Relaxed structures: NbRuO4

In NbRuO4, every Nb atom was replaced by V or Ta. Each began in the structure of NbRuO4, and the atoms and the lattice relaxed within its symmetry.

VRuO4 (Cmmm), relaxed in LDA (Quantum ESPRESSO):
{"group": "Cmmm", "cell": {"a": 6.455, "b": 6.554, "c": 2.729}, "sites": [["O", "4h", 0.1997, 0, 0.5], ["O", "4i", 0, 0.2848, 0], ["Ru", "2c", 0, 0.5, 0.5], ["V", "2a", 0, 0, 0]]}

TaRuO4 (Cmmm), relaxed in LDA (Quantum ESPRESSO):
{"group": "Cmmm", "cell": {"a": 6.413, "b": 6.517, "c": 3.082}, "sites": [["O", "4g", 0.1941, 0.5, 0], ["O", "4j", 0, 0.193, 0.5], ["Ru", "2c", 0, 0.5, 0.5], ["Ta", "2a", 0, 0, 0]]}

VRuO4 (Cmmm), held on the lattice of NbRuO4, spin-polarized, relaxed in LDA (Quantum ESPRESSO):
{"group": "Cmmm", "cell": {"a": 6.435, "b": 6.533, "c": 3.074}, "sites": [["O", "4g", 0.1976, 0.5, 0], ["O", "4j", 0, 0.1901, 0.5], ["Ru", "2c", 0, 0.5, 0.5], ["V", "2a", 0, 0, 0]]}
